Al2MoVN4 (P3m1)

This crystal was built from Cr2MoVN4 (P3m1; itself made from MoN by substitution) by replacing Cr by Al.

How was it computed?
Our DFT code relaxed the cell in r2SCAN, with our DFT code's soft PAW datasets, plane waves to 500 eV, Gaussian smearing of 0.1 eV. A copy was also relaxed with the hybrid HSE06 (our DFT code) and the machine-learned potential MACE-MPA-0.

Computing times, on virtual CPUs of a shared Intel Xeon server
Method | k-points | One run
r2SCAN (our DFT code) | 15×15×3 | 83 s on 1 CPU
LAK (VASP) | 15×15×3 | not given
TM (VASP) | 15×15×3 | not given
HSE06 (our DFT code) | 12×12×3 | 2.7 min on 2 CPUs
RPA@PBEsol (VASP) | n/a | not given
MACE-MPA-0 | n/a | under 1 s on 1 CPU
PBEsol+DMFT (w2dynamics) | 20×20×6 | not given
One run is the wall time to compute the 8-atom cell from scratch, at fixed geometry with those k-points, plus any analysis of its bands, orbitals and charges, which differs between methods. The RPA's time for a cell covers about twenty starts of its program, on the primitive cell and several k-meshes, which count as one run. DMFT's k-points and times are for primitive cells, which can have fewer atoms, and one run covers its bands and all the iterations of its loop.

A machine-learned potential finds that this structure, once disturbed, distorts and gains at least 139 meV per atom. HSE06 tends to make a metal's bands too wide and its moments too large, so a GGA is often nearer to measurement. The density of states is a broadened average over interpolated bands, and can be 20% or more from the value at the Fermi level itself.

What does the calculation predict?
Property | r2SCAN | HSE06 | MACE-MPA-0
Formation energy (eV/atom) | −0.909 | −0.798 | −0.791
Volume per atom (Å³) | 9.01 | 8.87 | 9.18
Density of states at E_F (states/eV per atom) | 0.29 | 0.19 | n/a
Highest phonon at Γ (cm⁻¹) | 769 | n/a | 658

It has no band gap in r2SCAN, and the states at the Fermi level are mainly V d and Mo d. It has none in HSE06 either. Dynamical mean-field theory (PBEsol+DMFT in w2dynamics; U = 3.7 eV and J = 0.53 eV on Mo d; U = 5.8 eV and J = 0.64 eV on V d; a static U of 6 eV on N p) describes the paramagnet at 600 K. Such results depend on U and J, and some true Mott insulators stay metals. The paramagnet is a Fermi liquid. It has a mass enhancement of 1.5 and no large unscreened d moment.

What is known of its stability?
At 0 K, r2SCAN finds it unstable, with imaginary vibration at the zone centre (down to 40i cm⁻¹). The RPA's numerical error is about 5 meV per atom in a crystal with a clear gap and 15 in one without (40 in a magnetic metal), or at times three times that, so it doesn't resolve smaller differences. In RPA@PBEsol (VASP), at the r2SCAN geometry and so with some strain energy, this crystal's formation energy from the elements is −0.794 eV/atom.

Where are the atoms?
The crystal is trigonal (P3m1). Its primitive cell in JSON:
{"lattice_angstrom": [[1.4142, 2.4495, 0.0], [-2.8284, 0.0, 0.0], [0.0, 0.0, 10.4024]], "species": ["N", "N", "N", "N", "V", "Al", "Al", "Mo"], "fractional": [[0.3333, 0.6667, 0.3835], [0.6667, 0.3333, 0.61], [0.6667, 0.3333, 0.8799], [0.3333, 0.6667, 0.1369], [0.0, 0.0, 0.0042], [0.0, 0.0, 0.2496], [0.0, 0.0, 0.4898], [0.0, 0.0, 0.7462]]}